Relaxed structures: SrCaTi2O6

Biaxial strain was applied to SrCaTi2O6 in the (010) plane. Positive strain is tensile. Indices refer to the conventional cell of the ordered crystal (Cmcm). The atoms and the rest of the lattice relaxed, so that the only stress is the imposed one.

SrCaTi2O6 (Cmcm), -0.75% biaxial strain in the (010) plane, relaxed in PBEsol (VASP):
{"group": "Cmcm", "cell": {"a": 7.632, "b": 7.77, "c": 7.66}, "sites": [["Ca", "4c", 0, 0.4899, 0.25], ["O", "8e", 0.2264, 0, 0], ["O", "8f", 0, 0.2781, 0.5447], ["O", "8g", 0.205, 0.2576, 0.25], ["Sr", "4c", 0, 0.0086, 0.75], ["Ti", "8d", 0.25, 0.25, 0]]}

SrCaTi2O6 (Cmcm), -1.5% biaxial strain in the (010) plane, relaxed in PBEsol (VASP):
{"group": "Cmcm", "cell": {"a": 7.575, "b": 7.824, "c": 7.602}, "sites": [["Ca", "4c", 0, 0.492, 0.25], ["O", "8e", 0.2319, 0, 0], ["O", "8f", 0, 0.2731, 0.5486], ["O", "8g", 0.2013, 0.2573, 0.25], ["Sr", "4c", 0, 0.007, 0.75], ["Ti", "8d", 0.25, 0.25, 0]]}

SrCaTi2O6 (Cmcm), -2.25% biaxial strain in the (010) plane, relaxed in PBEsol (VASP):
{"group": "Cmcm", "cell": {"a": 7.517, "b": 7.88, "c": 7.544}, "sites": [["Ca", "4c", 0, 0.4942, 0.25], ["O", "8e", 0.238, 0, 0], ["O", "8f", 0, 0.2675, 0.5522], ["O", "8g", 0.1979, 0.2571, 0.25], ["Sr", "4c", 0, 0.0052, 0.75], ["Ti", "8d", 0.25, 0.25, 0]]}

SrCaTi2O6 (Cmcm), -2.25% biaxial strain in the (010) plane, other dimensions held, relaxed in PBEsol (VASP):
{"group": "Cmcm", "cell": {"a": 7.517, "b": 7.721, "c": 7.544}, "sites": [["Ca", "4c", 0, 0.4911, 0.25], ["O", "8e", 0.229, 0, 0], ["O", "8f", 0, 0.2762, 0.5489], ["O", "8g", 0.2009, 0.2574, 0.25], ["Sr", "4c", 0, 0.0079, 0.75], ["Ti", "8d", 0.25, 0.25, 0]]}
